Relaxed structures: HfTaGe

In HfTaGe, every Hf atom was replaced by V or Nb. Each began in the structure of HfTaGe, and the atoms and the lattice relaxed within its symmetry.

HfTaGe (I4/mmm), relaxed in r2SCAN (VASP):
{"group": "I4/mmm", "cell": {"a": 3.856, "c": 14.694}, "sites": [["Ge", "4e", 0, 0, 0.364], ["Hf", "4e", 0, 0, 0.1762], ["Ta", "4c", 0, 0.5, 0]]}

HfTaGe (I4/mmm), relaxed in PBEsol (VASP):
{"group": "I4/mmm", "cell": {"a": 3.832, "c": 14.609}, "sites": [["Ge", "4e", 0, 0, 0.3639], ["Hf", "4e", 0, 0, 0.1762], ["Ta", "4c", 0, 0.5, 0]]}

VTaGe (I4/mmm), unstable to distortion according to a learned potential, relaxed in r2SCAN (VASP):
{"group": "I4/mmm", "cell": {"a": 3.778, "c": 13.606}, "sites": [["Ge", "4e", 0, 0, 0.3511], ["Ta", "4c", 0, 0.5, 0], ["V", "4e", 0, 0, 0.1675]]}

VTaGe (I4/mmm), unstable to distortion according to a learned potential, relaxed in PBEsol (VASP):
{"group": "I4/mmm", "cell": {"a": 3.748, "c": 13.556}, "sites": [["Ge", "4e", 0, 0, 0.3509], ["Ta", "4c", 0, 0.5, 0], ["V", "4e", 0, 0, 0.1674]]}

NbTaGe (I4/mmm), unstable to distortion according to a learned potential, relaxed in r2SCAN (VASP):
{"group": "I4/mmm", "cell": {"a": 3.819, "c": 14.241}, "sites": [["Ge", "4e", 0, 0, 0.3593], ["Nb", "4e", 0, 0, 0.1731], ["Ta", "4c", 0, 0.5, 0]]}

NbTaGe (I4/mmm), unstable to distortion according to a learned potential, relaxed in PBEsol (VASP):
{"group": "I4/mmm", "cell": {"a": 3.789, "c": 14.185}, "sites": [["Ge", "4e", 0, 0, 0.3594], ["Nb", "4e", 0, 0, 0.1736], ["Ta", "4c", 0, 0.5, 0]]}

VTaGe (I4/mmm), held on the lattice of HfTaGe, spin-polarized, relaxed in r2SCAN (VASP):
{"group": "I4/mmm", "cell": {"a": 3.856, "c": 14.695}, "sites": [["Ge", "4e", 0, 0, 0.3576], ["Ta", "4c", 0, 0.5, 0], ["V", "4e", 0, 0, 0.1676]]}

VTaGe (I4/mmm), held on the lattice of HfTaGe, spin-polarized, relaxed in PBEsol (VASP):
{"group": "I4/mmm", "cell": {"a": 3.831, "c": 14.609}, "sites": [["Ge", "4e", 0, 0, 0.3546], ["Ta", "4c", 0, 0.5, 0], ["V", "4e", 0, 0, 0.1666]]}
